Relaxed structures: VNbCN

Biaxial strain was applied to VNbCN in the (0001) plane. Positive strain is tensile. The atoms and the rest of the lattice relaxed, so that the only stress is the imposed one.

VNbCN (P3m1), relaxed in r2SCAN (VASP):
{"group": "P3m1", "cell": {"a": 2.939, "c": 5.272}, "sites": [["C", "1a", 0, 0, 0.9845], ["N", "1a", 0, 0, 0.513], ["Nb", "1b", "1/3", "2/3", 0.2451], ["V", "1c", "2/3", "1/3", 0.7574]]}

VNbCN (P3m1), relaxed in LDA (GPAW):
{"group": "P3m1", "cell": {"a": 2.899, "c": 5.177}, "sites": [["C", "1a", 0, 0, 0.9849], ["N", "1a", 0, 0, 0.5133], ["Nb", "1b", "1/3", "2/3", 0.2465], ["V", "1c", "2/3", "1/3", 0.7553]]}

VNbCN (P3m1), relaxed in SCAN (VASP):
{"group": "P3m1", "cell": {"a": 2.931, "c": 5.261}, "sites": [["C", "1a", 0, 0, 0.9845], ["N", "1a", 0, 0, 0.5139], ["Nb", "1b", "1/3", "2/3", 0.2448], ["V", "1c", "2/3", "1/3", 0.7567]]}

VNbCN (P3m1), -3% biaxial strain in the (0001) plane, relaxed in r2SCAN (VASP):
{"group": "P3m1", "cell": {"a": 2.851, "c": 5.35}, "sites": [["C", "1a", 0, 0, 0.9828], ["N", "1a", 0, 0, 0.5144], ["Nb", "1b", "1/3", "2/3", 0.2455], ["V", "1c", "2/3", "1/3", 0.7573]]}

VNbCN (P3m1), -3% biaxial strain in the (0001) plane, relaxed in PBEsol (Quantum ESPRESSO):
{"group": "P3m1", "cell": {"a": 2.833, "c": 5.302}, "sites": [["C", "1a", 0, 0, 0.9829], ["N", "1a", 0, 0, 0.5152], ["Nb", "1b", "1/3", "2/3", 0.2462], ["V", "1c", "2/3", "1/3", 0.7557]]}

VNbCN (P3m1), -3% biaxial strain in the (0001) plane, relaxed in SCAN (VASP):
{"group": "P3m1", "cell": {"a": 2.843, "c": 5.341}, "sites": [["C", "1a", 0, 0, 0.9828], ["N", "1a", 0, 0, 0.5151], ["Nb", "1b", "1/3", "2/3", 0.2451], ["V", "1c", "2/3", "1/3", 0.7569]]}

VNbCN (P3m1), -1.5% biaxial strain in the (0001) plane, relaxed in r2SCAN (VASP):
{"group": "P3m1", "cell": {"a": 2.895, "c": 5.31}, "sites": [["C", "1a", 0, 0, 0.9836], ["N", "1a", 0, 0, 0.5137], ["Nb", "1b", "1/3", "2/3", 0.2453], ["V", "1c", "2/3", "1/3", 0.7574]]}

VNbCN (P3m1), -1.5% biaxial strain in the (0001) plane, relaxed in PBEsol (Quantum ESPRESSO):
{"group": "P3m1", "cell": {"a": 2.877, "c": 5.26}, "sites": [["C", "1a", 0, 0, 0.9836], ["N", "1a", 0, 0, 0.5146], ["Nb", "1b", "1/3", "2/3", 0.2461], ["V", "1c", "2/3", "1/3", 0.7557]]}

VNbCN (P3m1), -1.5% biaxial strain in the (0001) plane, relaxed in SCAN (VASP):
{"group": "P3m1", "cell": {"a": 2.887, "c": 5.299}, "sites": [["C", "1a", 0, 0, 0.9838], ["N", "1a", 0, 0, 0.5145], ["Nb", "1b", "1/3", "2/3", 0.245], ["V", "1c", "2/3", "1/3", 0.7567]]}

VNbCN (P3m1), +1.5% biaxial strain in the (0001) plane, relaxed in r2SCAN (VASP):
{"group": "P3m1", "cell": {"a": 2.983, "c": 5.235}, "sites": [["C", "1a", 0, 0, 0.9853], ["N", "1a", 0, 0, 0.5124], ["Nb", "1b", "1/3", "2/3", 0.2449], ["V", "1c", "2/3", "1/3", 0.7575]]}

VNbCN (P3m1), +1.5% biaxial strain in the (0001) plane, relaxed in PBEsol (Quantum ESPRESSO):
{"group": "P3m1", "cell": {"a": 2.964, "c": 5.177}, "sites": [["C", "1a", 0, 0, 0.9851], ["N", "1a", 0, 0, 0.5134], ["Nb", "1b", "1/3", "2/3", 0.2458], ["V", "1c", "2/3", "1/3", 0.7557]]}

VNbCN (P3m1), +1.5% biaxial strain in the (0001) plane, relaxed in SCAN (VASP):
{"group": "P3m1", "cell": {"a": 2.975, "c": 5.227}, "sites": [["C", "1a", 0, 0, 0.985], ["N", "1a", 0, 0, 0.513], ["Nb", "1b", "1/3", "2/3", 0.2447], ["V", "1c", "2/3", "1/3", 0.7573]]}

VNbCN (P3m1), +3% biaxial strain in the (0001) plane, relaxed in r2SCAN (VASP):
{"group": "P3m1", "cell": {"a": 3.028, "c": 5.196}, "sites": [["C", "1a", 0, 0, 0.9861], ["N", "1a", 0, 0, 0.5117], ["Nb", "1b", "1/3", "2/3", 0.2446], ["V", "1c", "2/3", "1/3", 0.7575]]}

VNbCN (P3m1), +3% biaxial strain in the (0001) plane, relaxed in PBEsol (Quantum ESPRESSO):
{"group": "P3m1", "cell": {"a": 3.008, "c": 5.133}, "sites": [["C", "1a", 0, 0, 0.9859], ["N", "1a", 0, 0, 0.5129], ["Nb", "1b", "1/3", "2/3", 0.2456], ["V", "1c", "2/3", "1/3", 0.7556]]}

VNbCN (P3m1), +3% biaxial strain in the (0001) plane, relaxed in LDA (GPAW):
{"group": "P3m1", "cell": {"a": 2.986, "c": 5.091}, "sites": [["C", "1a", 0, 0, 0.9864], ["N", "1a", 0, 0, 0.5121], ["Nb", "1b", "1/3", "2/3", 0.2463], ["V", "1c", "2/3", "1/3", 0.7552]]}

VNbCN (P3m1), +3% biaxial strain in the (0001) plane, relaxed in SCAN (VASP):
{"group": "P3m1", "cell": {"a": 3.019, "c": 5.187}, "sites": [["C", "1a", 0, 0, 0.9855], ["N", "1a", 0, 0, 0.5122], ["Nb", "1b", "1/3", "2/3", 0.2444], ["V", "1c", "2/3", "1/3", 0.758]]}

VNbCN (P3m1), +3% biaxial strain in the (0001) plane, other dimensions held, relaxed in r2SCAN (VASP):
{"group": "P3m1", "cell": {"a": 3.028, "c": 5.271}, "sites": [["C", "1a", 0, 0, 0.9861], ["N", "1a", 0, 0, 0.5112], ["Nb", "1b", "1/3", "2/3", 0.2444], ["V", "1c", "2/3", "1/3", 0.7582]]}

VNbCN (P3m1), +3% biaxial strain in the (0001) plane, other dimensions held, relaxed in PBEsol (Quantum ESPRESSO):
{"group": "P3m1", "cell": {"a": 3.008, "c": 5.218}, "sites": [["C", "1a", 0, 0, 0.986], ["N", "1a", 0, 0, 0.5123], ["Nb", "1b", "1/3", "2/3", 0.2453], ["V", "1c", "2/3", "1/3", 0.7564]]}

VNbCN (P3m1), +3% biaxial strain in the (0001) plane, other dimensions held, relaxed in SCAN (VASP):
{"group": "P3m1", "cell": {"a": 3.019, "c": 5.261}, "sites": [["C", "1a", 0, 0, 0.9858], ["N", "1a", 0, 0, 0.5121], ["Nb", "1b", "1/3", "2/3", 0.2442], ["V", "1c", "2/3", "1/3", 0.7579]]}
